Relaxed structures: WMoSe4

In WMoSe4, every Mo atom was replaced by Zr, Hf or Re. Each began in the structure of WMoSe4, and the atoms and the lattice relaxed within its symmetry.

WMoSe4 (P-6m2), relaxed in optB88-vdW (CP2K):
{"group": "P-6m2", "cell": {"a": 3.344, "c": 13.272}, "sites": [["Mo", "1e", "2/3", "1/3", 0], ["Se", "2h", "1/3", "2/3", 0.1266], ["Se", "2i", "2/3", "1/3", 0.3731], ["W", "1d", "1/3", "2/3", 0.5]]}

WZrSe4 (P-6m2), relaxed in optB88-vdW (CP2K):
{"group": "P-6m2", "cell": {"a": 3.521, "c": 13.173}, "sites": [["Se", "2h", "1/3", "2/3", 0.1326], ["Se", "2i", "2/3", "1/3", 0.3766], ["W", "1d", "1/3", "2/3", 0.5], ["Zr", "1e", "2/3", "1/3", 0]]}

WHfSe4 (P-6m2), relaxed in optB88-vdW (CP2K):
{"group": "P-6m2", "cell": {"a": 3.508, "c": 13.126}, "sites": [["Hf", "1e", "2/3", "1/3", 0], ["Se", "2h", "1/3", "2/3", 0.131], ["Se", "2i", "2/3", "1/3", 0.3759], ["W", "1d", "1/3", "2/3", 0.5]]}

WReSe4 (P-6m2), unstable to distortion according to a learned potential, relaxed in optB88-vdW (CP2K):
{"group": "P-6m2", "cell": {"a": 3.38, "c": 13.036}, "sites": [["Re", "1e", "2/3", "1/3", 0], ["Se", "2h", "1/3", "2/3", 0.1242], ["Se", "2i", "2/3", "1/3", 0.3716], ["W", "1d", "1/3", "2/3", 0.5]]}

WZrSe4 (P-6m2), held on the lattice of WMoSe4, relaxed in optB88-vdW (CP2K):
{"group": "P-6m2", "cell": {"a": 3.344, "c": 13.277}, "sites": [["Se", "2h", "1/3", "2/3", 0.1364], ["Se", "2i", "2/3", "1/3", 0.3734], ["W", "1d", "1/3", "2/3", 0.5], ["Zr", "1e", "2/3", "1/3", 0]]}
